Relaxed structures from a DFT study of interstitial Ag in Y2O3 (Ia-3)

They can include metastable forms and reference structures, such as a clean host or a free molecule. Learned potentials proposed many of the starting structures, and made any amorphous part.

A periodic cell (AgO48Y32, charge -3), relaxed in r2SCAN:
81
Lattice="0 0 -10.6087 0 10.6087 0 10.6087 0 0" pbc="T T T"
Y 0.243 0.355 -10.55
Y 5.287 5.234 -10.596
Y 2.631 8.312 -10.562
Y 7.544 7.603 -10.413
Y 5.498 10.451 -10.42
O 6.815 3.929 -9.603
O 3.885 1.364 -9.54
O 1.467 6.64 -9.54
O 1.074 3.715 -9.253
O 9.112 6.239 -9.295
O 9.556 1.477 -9.212
O 4.144 9.071 -9.177
O 1.453 9.77 -9.188
O 6.726 1.228 -9.054
O 3.922 4.225 -9.121
O 6.133 6.549 -9.075
O 6.879 9.15 -9.102
Y 5.346 2.699 -8.269
Y 10.423 7.682 -8.103
Y 2.367 5.302 -7.951
Y 8.201 10.56 -7.996
Y 3.035 0.014 -7.937
Y 7.668 5.388 -7.81
Y 0.007 2.632 -7.584
Y 5.456 8.093 -7.636
O 1.427 1.078 -6.792
O 9.221 4.126 -6.808
O 3.949 6.305 -6.788
O 9.659 9.267 -6.822
O 1.202 6.807 -6.7
O 4.302 1.53 -6.644
O 6.365 3.824 -6.624
O 6.782 9.691 -6.561
O 1.497 3.943 -6.374
O 9.126 1.376 -6.312
O 3.9 9.258 -6.323
O 6.672 6.735 -6.222
Y 0.028 0.022 -5.353
Y 10.502 5.412 -5.426
Y 8.083 8.233 -5.402
Y 2.683 2.347 -5.31
Y 7.969 2.966 -5.279
Y 5.302 5.312 -5.285
Y 2.738 7.609 -5.347
Y 5.365 10.606 -5.221
O 1.567 9.251 -4.327
O 6.853 1.372 -4.174
O 3.821 3.92 -4.224
O 9.11 6.704 -4.155
O 1.084 1.508 -3.968
O 9.552 3.849 -3.95
O 1.416 6.357 -3.89
O 4.257 6.785 -3.91
O 6.353 9.102 -3.89
O 9.304 9.566 -3.882
O 3.968 1.083 -3.79
O 6.69 4.248 -3.762
Y 0.077 7.953 -3.084
Y 5.358 2.624 -2.943
Y 2.978 5.314 -2.665
Y 2.396 10.599 -2.687
Y 8.327 5.329 -2.619
Y 7.711 10.536 -2.619
Y 0.04 2.708 -2.402
Y 5.287 7.968 -2.328
O 9.338 1.129 -1.529
O 1.419 4.246 -1.5
O 6.652 6.323 -1.453
O 9.832 6.631 -1.521
O 1.184 9.15 -1.479
O 4.277 3.785 -1.386
O 3.973 9.567 -1.435
O 6.41 1.428 -1.329
O 1.647 1.457 -1.183
O 6.774 9.167 -1.177
O 9.144 3.907 -1.069
O 3.78 6.664 -1.032
Ag 9.957 8.518 -0.226
Y 7.966 2.339 -0.002
Y 2.729 2.978 -0.003
Y 0.005 5.248 -0.004

A periodic cell (AgO48Y32, charge -3), relaxed in r2SCAN:
81
Lattice="0 0 -10.6087 0 10.6087 0 10.6087 0 0" pbc="T T T"
Y 5.264 5.458 -10.48
Y 2.864 8.051 -10.432
Y 0.056 0.419 -10.339
O 3.801 1.431 -9.562
O 6.795 4.013 -9.502
O 1.381 6.758 -9.463
O 9.068 9.396 -9.437
O 1.068 3.86 -9.294
O 9.259 6.434 -9.197
O 6.499 6.904 -9.221
O 4.395 9.315 -9.194
O 6.653 1.126 -9.128
O 9.402 1.714 -9.12
O 3.937 4.188 -9.082
O 1.389 9.66 -9.049
Y 5.312 2.696 -8.264
Y 10.588 8.043 -8.301
Y 2.398 5.446 -8.058
Y 3.048 0.032 -7.952
Y 7.663 5.39 -7.985
Y 8.219 0.085 -7.903
Y 5.192 7.873 -7.708
Y 0.047 2.744 -7.616
O 9.222 4.265 -6.855
O 1.391 1.089 -6.809
O 6.65 9.618 -6.777
O 6.365 3.851 -6.659
O 3.924 6.286 -6.661
O 1.014 6.859 -6.718
O 9.544 9.169 -6.662
O 4.279 1.528 -6.639
O 1.527 3.944 -6.392
O 6.78 6.707 -6.36
O 9.154 1.419 -6.3
O 3.818 9.247 -6.34
Y 0.01 5.278 -5.436
Y 2.679 7.601 -5.351
Y 0.013 0.006 -5.304
Y 5.308 0.008 -5.272
Y 2.656 2.359 -5.285
Y 7.947 3.012 -5.305
Y 5.3 5.325 -5.251
Y 7.929 8.343 -5.335
O 9.097 6.638 -4.378
O 3.822 3.939 -4.261
O 6.806 1.402 -4.246
O 1.516 9.198 -4.214
O 1.444 6.194 -4.108
O 9.564 3.817 -3.971
O 1.052 1.49 -3.927
O 4.287 6.877 -3.922
O 6.392 9.176 -3.92
O 9.224 9.582 -3.893
O 3.898 1.053 -3.768
O 6.673 4.254 -3.793
Y 0.069 7.712 -3.22
Y 5.264 2.714 -2.969
Y 8.248 5.325 -2.655
Y 7.728 0.03 -2.612
Y 2.908 5.501 -2.555
Y 2.297 10.597 -2.611
Y 10.601 2.686 -2.34
Y 5.352 8.016 -2.312
O 1.414 4.131 -1.564
O 6.711 6.419 -1.488
O 9.405 6.826 -1.517
O 1.457 6.863 -1.546
O 3.915 9.597 -1.489
O 9.225 1.208 -1.396
O 6.363 1.576 -1.389
O 4.274 3.901 -1.351
O 9.132 4.015 -1.09
O 4.05 6.75 -1.101
O 1.529 1.394 -1.029
O 6.8 9.33 -1.05
Ag 0.271 8.762 -0.875
Y 0.164 5.51 -0.231
Y 5.287 0.084 -0.027
Y 7.907 2.461 -0.01
Y 2.695 3.049 -0.015
Y 7.997 7.731 -0.032

A periodic cell (AgO48Y32, charge -1), relaxed in r2SCAN:
81
Lattice="0 0 -10.6087 0 10.6087 0 10.6087 0 0" pbc="T T T"
Y 7.971 2.326 -10.6
Y 10.601 5.282 -10.596
Y 0.246 0.344 -10.504
Y 7.55 7.621 -10.394
Y 5.482 10.455 -10.423
O 6.812 3.925 -9.58
O 1.506 6.655 -9.553
O 3.826 1.347 -9.528
O 9.558 1.467 -9.185
O 1.046 3.743 -9.24
O 4.129 9.075 -9.186
O 6.708 1.22 -9.051
O 3.912 4.225 -9.124
O 9.171 6.372 -9.085
O 6.122 6.537 -9.103
O 6.863 9.147 -9.087
O 1.362 9.609 -9.075
Y 5.295 2.662 -8.271
Y 0.052 7.91 -8.266
Y 2.354 5.294 -7.957
Y 8.168 10.555 -7.984
Y 7.586 5.269 -7.93
Y 3.03 10.602 -7.917
Y 5.455 8.091 -7.654
Y 10.603 2.651 -7.574
O 1.399 1.065 -6.81
O 9.242 4.254 -6.786
O 3.949 6.316 -6.793
O 9.561 9.116 -6.778
O 1.076 6.787 -6.697
O 4.281 1.5 -6.641
O 6.361 3.801 -6.649
O 6.747 9.701 -6.547
O 1.515 3.926 -6.352
O 9.123 1.385 -6.323
O 6.841 6.714 -6.329
O 3.896 9.244 -6.321
Y 0.015 0.016 -5.354
Y 2.738 7.598 -5.36
Y 2.688 2.326 -5.296
Y 7.969 2.98 -5.278
Y 0.017 5.298 -5.325
Y 5.335 5.326 -5.305
Y 7.974 8.333 -5.276
Y 5.336 0.017 -5.208
O 1.556 9.24 -4.356
O 3.854 3.929 -4.259
O 9.165 6.692 -4.302
O 6.859 1.38 -4.176
O 1.063 1.495 -3.964
O 9.588 3.836 -3.933
O 1.446 6.322 -3.891
O 4.284 6.796 -3.938
O 6.383 9.107 -3.882
O 9.295 9.574 -3.851
O 3.959 1.094 -3.777
O 6.711 4.268 -3.788
Y 0.1 7.945 -3.135
Y 5.367 2.632 -2.952
Y 3.012 5.296 -2.668
Y 2.384 10.599 -2.686
Y 8.335 5.336 -2.64
Y 7.713 10.575 -2.573
Y 0.046 2.696 -2.359
Y 5.296 7.963 -2.322
O 9.351 1.13 -1.469
O 1.407 4.274 -1.481
O 6.673 6.323 -1.452
O 9.802 6.646 -1.546
O 1.198 9.13 -1.492
O 3.979 9.562 -1.457
O 4.266 3.775 -1.396
O 6.417 1.445 -1.322
O 1.632 1.445 -1.156
O 6.773 9.173 -1.163
O 3.801 6.658 -1.053
O 9.126 3.939 -1.045
Ag 9.903 8.567 -0.374
Y 2.713 2.992 -0.003
Y 5.278 5.225 -0.015
Y 2.677 8.295 -0.01

A periodic cell (AgO48Y32, charge -3), relaxed in r2SCAN:
81
Lattice="0 0 -10.6087 0 10.6087 0 10.6087 0 0" pbc="T T T"
Y 0.012 5.28 -10.589
Y 5.186 0.003 -10.537
O 6.794 3.925 -9.566
O 1.538 6.672 -9.591
O 3.755 1.376 -9.544
O 9.124 9.195 -9.445
O 1.363 9.63 -9.382
O 9.537 1.471 -9.33
O 1.081 3.791 -9.263
O 9.251 6.314 -9.159
O 6.346 6.766 -9.239
O 4.231 9.066 -9.202
O 6.649 1.043 -9.103
O 3.937 4.242 -9.148
Y 5.281 2.631 -8.295
Y 0.169 8.047 -8.284
Y 2.314 5.279 -7.981
Y 7.64 5.327 -7.997
Y 8.293 10.601 -7.991
Y 2.935 10.42 -7.906
Y 10.593 2.662 -7.696
Y 5.337 7.93 -7.627
O 1.495 1.234 -6.981
O 9.222 4.246 -6.816
O 3.942 6.311 -6.838
O 6.706 9.559 -6.803
O 4.316 1.434 -6.681
O 6.361 3.786 -6.69
O 0.974 6.62 -6.745
O 9.489 9.029 -6.709
O 9.185 1.367 -6.5
O 1.499 3.932 -6.356
O 6.821 6.683 -6.349
O 4.001 9.18 -6.275
Y 0.392 10.359 -5.83
Y 2.554 7.659 -5.47
Y 2.7 2.341 -5.36
Y 8.003 2.898 -5.321
Y 5.328 5.309 -5.311
Y 10.605 5.294 -5.317
Y 7.955 8.314 -5.335
Y 5.36 10.606 -5.285
O 3.848 3.927 -4.287
O 9.091 6.731 -4.258
O 1.534 9.215 -4.256
O 6.792 1.382 -4.23
O 1.171 1.577 -3.992
O 4.275 6.78 -3.957
O 9.559 3.803 -3.947
O 1.376 6.322 -3.858
O 6.404 9.076 -3.857
O 3.972 1.045 -3.824
O 6.704 4.239 -3.841
Ag 9.685 0.162 -3.652
Y 5.331 2.64 -3.013
Y 10.549 7.989 -2.906
Y 2.315 0.011 -2.71
Y 2.993 5.313 -2.705
Y 8.322 5.277 -2.668
Y 7.432 10.452 -2.367
Y 0.033 2.698 -2.332
Y 5.253 7.913 -2.299
O 9.124 1.232 -1.573
O 9.066 9.12 -1.574
O 1.412 4.253 -1.509
O 6.708 6.328 -1.534
O 1.199 9.056 -1.474
O 3.918 9.592 -1.524
O 4.269 3.799 -1.4
O 9.687 6.572 -1.438
O 6.26 1.468 -1.315
O 1.434 1.356 -1.113
O 3.816 6.651 -1.07
O 9.117 3.922 -1.031
O 6.511 9.124 -0.833
Y 10.421 10.428 -0.247
Y 8.103 7.69 -0.142
Y 7.944 2.327 -0.005
Y 2.647 2.946 -0.028
Y 5.331 5.309 -0.007
Y 2.655 8.3 -0.041

A periodic cell (AgO48Y32, charge -2, atomic moments summing to 0.6 μB), relaxed in r2SCAN:
81
Lattice="0 0 -10.6087 0 10.6087 0 10.6087 0 0" pbc="T T T"
Y 10.584 5.331 -10.604
Y 2.637 2.944 -10.51
Y 0.325 0.421 -10.417
Y 7.568 7.593 -10.409
Y 5.51 10.451 -10.43
O 3.968 1.35 -9.58
O 6.814 3.925 -9.583
O 1.506 6.681 -9.557
O 9.506 1.494 -9.185
O 0.998 3.907 -9.213
O 4.133 9.098 -9.197
O 6.738 1.209 -9.055
O 3.9 4.213 -9.094
O 9.157 6.379 -9.086
O 6.116 6.53 -9.11
O 6.865 9.125 -9.101
O 1.374 9.536 -9.057
Y 5.322 2.656 -8.285
Y 0.051 7.916 -8.266
Y 2.989 0.076 -7.998
Y 2.343 5.314 -7.955
Y 8.193 10.533 -8.016
Y 7.596 5.264 -7.929
Y 5.442 8.101 -7.667
Y 0.079 2.591 -7.629
O 9.259 4.235 -6.806
O 3.954 6.329 -6.786
O 9.562 9.102 -6.759
O 1.417 1.02 -6.706
O 4.28 1.519 -6.658
O 1.073 6.785 -6.688
O 6.373 3.803 -6.647
O 6.75 9.698 -6.563
O 1.536 3.915 -6.352
O 9.141 1.371 -6.334
O 6.836 6.71 -6.331
O 3.876 9.26 -6.339
Y 2.735 7.61 -5.363
Y 0.008 0.008 -5.332
Y 2.685 2.311 -5.286
Y 7.988 2.967 -5.299
Y 0.017 5.28 -5.341
Y 5.33 5.319 -5.306
Y 7.969 8.326 -5.283
Y 5.325 0.016 -5.239
O 9.163 6.679 -4.31
O 1.545 9.225 -4.337
O 6.858 1.376 -4.188
O 3.856 3.922 -4.249
O 1.053 1.492 -3.952
O 9.585 3.831 -3.939
O 1.438 6.309 -3.879
O 4.276 6.787 -3.937
O 6.371 9.107 -3.899
O 3.963 1.079 -3.784
O 6.71 4.258 -3.793
O 9.283 9.553 -3.833
Y 0.089 7.931 -3.115
Y 5.356 2.626 -2.943
Y 2.382 10.593 -2.684
Y 3.006 5.272 -2.649
Y 8.324 5.335 -2.646
Y 7.718 10.579 -2.576
Y 0.05 2.698 -2.356
Y 5.298 7.955 -2.33
O 9.356 1.15 -1.472
O 1.39 4.285 -1.457
O 6.648 6.298 -1.456
O 9.714 6.713 -1.523
O 1.208 9.105 -1.488
O 3.989 9.551 -1.468
O 4.242 3.746 -1.375
O 6.428 1.437 -1.337
O 1.646 1.453 -1.209
O 6.793 9.151 -1.185
O 9.119 3.961 -1.051
O 3.799 6.649 -1.052
Ag 9.882 8.688 -0.343
Y 7.979 2.327 0
Y 5.252 5.201 -0.008
Y 2.678 8.292 -0.004

A periodic cell (AgO96Y64, charge +1), relaxed in r2SCAN:
161
Lattice="-10.6087 -10.6087 0 -10.6087 0 -10.6087 0 -10.6087 -10.6087" pbc="T T T"
O -12.086 -11.975 -20.189
O -14.884 -14.436 -19.851
O -17.293 -16.951 -19.727
Y -13.629 -16.054 -18.578
Ag -13.255 -13.267 -18.559
Y -12.894 -10.471 -18.553
Y -16.051 -13.274 -18.198
Y -10.587 -7.935 -18.211
O -17.319 -14.89 -17.385
O -14.547 -11.638 -17.391
O -9.229 -9.571 -17.403
O -16.959 -19.727 -17.291
O -14.879 -17.436 -17.289
O -11.637 -12.086 -17.278
O -19.719 -17.294 -16.951
O -14.436 -14.548 -16.94
O -12.081 -9.203 -16.936
Y -13.258 -18.238 -15.897
Y -15.921 -15.931 -15.896
Y -10.618 -15.904 -15.922
Y -18.587 -13.615 -15.891
Y -10.592 -10.602 -15.895
Y -7.952 -8.305 -15.907
Y -13.274 -12.893 -15.772
O -14.42 -19.843 -14.865
O -17.406 -17.298 -14.863
O -12.108 -14.525 -14.853
O -9.111 -11.987 -14.863
O -14.423 -9.229 -14.875
O -11.65 -17.397 -14.542
O -16.951 -14.423 -14.533
O -14.89 -12.08 -14.506
O -9.56 -9.116 -14.528
O -11.648 -6.803 -14.532
O -14.535 -16.964 -14.415
O -19.837 -14.875 -14.414
O -9.238 -14.872 -14.43
O -11.985 -11.643 -14.39
O -6.68 -9.569 -14.419
Y -15.915 -18.573 -13.597
Y -10.593 -13.265 -13.589
Y -18.217 -15.919 -13.256
Y -12.918 -15.915 -13.252
Y -8.293 -10.607 -13.253
Y -2.995 -10.607 -13.269
Y -12.907 -5.326 -13.283
Y -13.615 -10.586 -13.238
Y -10.607 -18.557 -12.925
Y -15.919 -13.264 -12.903
Y -5.32 -13.258 -12.932
Y -10.603 -7.961 -12.912
O -11.987 -20.167 -12.106
O -9.233 -16.953 -12.103
O -14.534 -14.867 -12.103
O -6.676 -11.65 -12.092
O -17.294 -11.647 -12.108
O -11.987 -9.563 -12.099
O -9.224 -6.354 -12.101
O -11.649 -14.42 -11.983
O -20.18 -12.099 -11.989
O -9.561 -12.102 -11.983
O -14.875 -9.11 -11.989
O -4.263 -9.125 -11.98
O -6.344 -6.799 -11.984
O -11.632 -3.832 -12.015
O -12.102 -17.288 -11.657
O -17.404 -14.536 -11.654
O -6.802 -14.535 -11.659
O -3.805 -11.997 -11.668
O -14.422 -11.983 -11.646
O -9.115 -9.233 -11.648
O -12.099 -6.685 -11.646
Y -13.248 -3.019 -10.746
Y -7.962 -18.217 -10.615
Y -15.909 -15.912 -10.607
Y -10.611 -15.909 -10.607
Y -13.26 -13.602 -10.606
Y -18.543 -12.907 -10.631
Y -7.965 -12.918 -10.611
Y -15.914 -10.608 -10.609
Y -10.61 -10.611 -10.605
Y -5.296 -10.617 -10.6
Y -13.258 -8.314 -10.614
Y -2.656 -8.285 -10.624
Y -7.949 -7.62 -10.611
Y -10.591 -5.322 -10.616
O -9.115 -14.534 -9.562
O -12.103 -11.986 -9.564
O -17.412 -9.228 -9.57
O -6.788 -9.238 -9.567
O -14.442 -6.711 -9.586
O -3.811 -6.679 -9.569
O -9.086 -3.928 -9.574
O -9.563 -17.404 -9.231
O -14.869 -14.419 -9.232
O -16.951 -12.1 -9.235
O -6.364 -12.108 -9.221
O -11.655 -9.115 -9.229
O -1.035 -9.088 -9.232
O -9.558 -6.802 -9.23
O -11.986 -14.869 -9.115
O -9.234 -11.649 -9.115
O -14.539 -9.572 -9.117
O -3.917 -9.55 -9.109
O -6.679 -6.352 -9.116
O -11.974 -4.276 -9.131
O -9.202 -1.023 -9.138
Y -10.612 -13.26 -8.298
Y -15.936 -7.979 -8.311
Y -5.307 -7.949 -8.299
Y -10.468 -2.639 -8.324
Y -8.314 -15.919 -7.959
Y -18.208 -10.603 -7.954
Y -12.92 -10.612 -7.955
Y -7.628 -10.593 -7.96
Y -8.285 -5.32 -7.953
Y -2.994 -5.302 -7.958
Y -10.607 -7.965 -7.614
Y -5.302 -2.654 -7.615
O -14.536 -11.653 -6.798
O -9.234 -9.561 -6.798
O -11.997 -6.364 -6.804
O -1.374 -6.342 -6.796
O -6.679 -4.264 -6.798
O -9.571 -14.422 -6.678
O -11.653 -12.103 -6.682
O -6.355 -9.111 -6.683
O -4.258 -6.799 -6.684
O -9.549 -3.805 -6.692
O -6.799 -1.38 -6.351
O -6.826 -11.985 -6.339
O -12.102 -9.235 -6.344
O -9.125 -6.676 -6.346
O -3.811 -3.927 -6.349
Y -13.262 -12.92 -5.307
Y -10.613 -10.611 -5.306
Y -5.322 -10.591 -5.297
Y -7.965 -8.293 -5.302
Y -2.655 -7.6 -5.299
Y -5.303 -5.303 -5.308
Y 0 -5.305 -5.304
Y -7.948 -2.995 -5.302
Y -5.303 -0.004 -5.306
O -9.118 -11.987 -4.259
O -6.799 -6.68 -4.265
O -1.492 -3.931 -4.267
O -9.57 -9.115 -3.929
O -6.352 -3.812 -3.929
O -4.265 -1.494 -3.93
O -11.988 -11.655 -3.81
O -6.689 -9.559 -3.812
O -3.927 -6.35 -3.814
Y -10.604 -13.258 -3.009
Y -5.311 -7.952 -3
Y -8.305 -10.603 -2.657
Y -7.62 -5.306 -2.66
O -3.928 -4.27 -1.521
O -6.354 -6.797 -1.385
O -9.116 -9.224 -1.05
Y -10.602 -10.591 -0.018
Y -5.322 -5.311 -0.017

A periodic cell (AgO96Y64, charge +3, atomic moments summing to 1.8 μB), relaxed in r2SCAN:
161
Lattice="-10.6087 -10.6087 0 -10.6087 0 -10.6087 0 -10.6087 -10.6087" pbc="T T T"
O -12.182 -12.003 -20.063
O -14.759 -14.341 -19.822
O -17.281 -16.929 -19.735
Y -13.6 -16.122 -18.58
Ag -13.261 -13.261 -18.565
Y -12.922 -10.4 -18.551
Y -16.122 -13.276 -18.227
Y -10.58 -7.932 -18.207
O -14.518 -11.764 -17.486
O -17.302 -14.903 -17.385
O -9.241 -9.593 -17.396
O -16.964 -19.718 -17.296
O -14.865 -17.422 -17.292
O -11.763 -12.181 -17.308
O -14.341 -14.518 -17.067
O -19.721 -17.299 -16.953
O -12.081 -9.22 -16.923
Y -13.246 -18.248 -15.886
Y -15.934 -15.956 -15.887
Y -18.589 -13.619 -15.884
Y -10.583 -10.588 -15.87
Y -7.952 -8.307 -15.916
Y -13.276 -12.922 -15.704
O -14.425 -19.836 -14.867
O -17.394 -17.285 -14.887
O -9.122 -11.986 -14.872
O -14.431 -9.241 -14.897
O -12.116 -14.542 -14.846
O -11.647 -17.404 -14.538
O -16.929 -14.43 -14.545
O -14.903 -12.081 -14.524
O -9.583 -9.127 -14.541
O -11.649 -6.801 -14.527
O -14.536 -16.954 -14.427
O -19.831 -14.873 -14.416
O -9.234 -14.875 -14.423
O -11.987 -11.657 -14.404
O -6.691 -9.557 -14.421
Y -15.916 -18.574 -13.599
Y -10.582 -13.276 -13.579
Y -18.214 -15.91 -13.256
Y -8.295 -10.606 -13.252
Y -2.992 -10.597 -13.284
Y -12.903 -5.333 -13.285
Y -12.921 -15.925 -13.237
Y -13.619 -10.58 -13.237
Y -10.606 -18.557 -12.922
Y -15.921 -13.265 -12.898
Y -5.331 -13.246 -12.943
Y -10.612 -7.961 -12.91
O -11.986 -20.176 -12.095
O -9.223 -16.965 -12.101
O -14.537 -14.867 -12.105
O -17.299 -11.648 -12.106
O -6.68 -11.647 -12.099
O -11.992 -9.558 -12.108
O -9.237 -6.33 -12.09
O -11.646 -14.426 -11.982
O -20.202 -12.091 -11.977
O -9.563 -12.097 -11.991
O -14.873 -9.112 -11.995
O -4.266 -9.118 -11.984
O -6.357 -6.796 -11.995
O -11.619 -3.832 -11.997
O -12.097 -17.295 -11.654
O -17.412 -14.53 -11.659
O -14.424 -11.981 -11.657
O -3.798 -11.98 -11.676
O -9.117 -9.222 -11.661
O -6.792 -14.536 -11.65
O -12.091 -6.672 -11.625
Y -13.246 -2.991 -10.817
Y -7.962 -18.214 -10.605
Y -15.91 -15.91 -10.607
Y -10.61 -15.91 -10.605
Y -13.257 -13.6 -10.604
Y -18.541 -12.903 -10.637
Y -7.981 -12.921 -10.621
Y -15.912 -10.61 -10.607
Y -10.613 -10.61 -10.605
Y -5.31 -10.603 -10.615
Y -13.257 -8.319 -10.617
Y -2.667 -8.274 -10.636
Y -7.949 -7.618 -10.612
Y -10.566 -5.33 -10.63
O -9.113 -14.537 -9.562
O -12.103 -11.982 -9.565
O -17.41 -9.223 -9.569
O -6.795 -9.233 -9.57
O -14.441 -6.693 -9.599
O -3.818 -6.678 -9.571
O -9.101 -3.925 -9.56
O -9.558 -17.412 -9.225
O -14.87 -14.419 -9.235
O -16.962 -12.098 -9.237
O -6.371 -12.116 -9.238
O -11.655 -9.112 -9.232
O -1.048 -9.1 -9.23
O -9.568 -6.791 -9.232
O -11.982 -14.87 -9.115
O -9.235 -11.646 -9.122
O -14.541 -9.56 -9.119
O -3.933 -9.542 -9.102
O -6.686 -6.35 -9.12
O -9.22 -1.01 -9.137
O -12.004 -4.149 -9.035
Y -10.613 -13.257 -8.295
Y -15.942 -7.981 -8.315
Y -5.317 -7.933 -8.296
Y -10.4 -2.637 -8.295
Y -8.319 -15.921 -7.96
Y -18.203 -10.601 -7.953
Y -12.922 -10.613 -7.953
Y -7.639 -10.582 -7.971
Y -2.991 -5.3 -7.96
Y -8.274 -5.331 -7.942
Y -10.597 -7.98 -7.617
Y -5.3 -2.656 -7.618
O -14.54 -11.652 -6.798
O -9.227 -9.563 -6.793
O -11.98 -6.371 -6.811
O -1.372 -6.353 -6.794
O -6.678 -4.267 -6.791
O -9.56 -14.424 -6.676
O -11.652 -12.102 -6.678
O -6.345 -9.122 -6.681
O -4.258 -6.801 -6.681
O -9.542 -3.797 -6.675
O -6.813 -11.988 -6.353
O -6.801 -1.376 -6.351
O -12.095 -9.235 -6.342
O -9.118 -6.679 -6.343
O -3.811 -3.931 -6.348
Y -13.265 -12.922 -5.309
Y -10.612 -10.612 -5.306
Y -5.347 -10.583 -5.283
Y -7.965 -8.295 -5.301
Y -2.656 -7.594 -5.296
Y -10.603 -5.31 -5.298
Y -5.301 -5.303 -5.307
Y -0.001 -5.303 -5.305
Y -7.933 -2.992 -5.292
Y -5.303 -0.003 -5.308
O -9.11 -11.992 -4.254
O -6.797 -6.691 -4.252
O -1.49 -3.932 -4.256
O -9.557 -9.117 -3.918
O -6.35 -3.816 -3.922
O -4.267 -1.487 -3.931
O -11.985 -11.655 -3.808
O -6.677 -9.583 -3.823
O -3.921 -6.355 -3.805
Y -10.601 -13.257 -3.015
Y -5.301 -7.952 -3.003
Y -8.308 -10.612 -2.657
Y -7.619 -5.308 -2.66
O -3.926 -4.256 -1.509
O -6.331 -6.786 -1.372
O -9.128 -9.237 -1.026
Y -10.588 -10.566 -0.026
Y -5.33 -5.325 -0.043
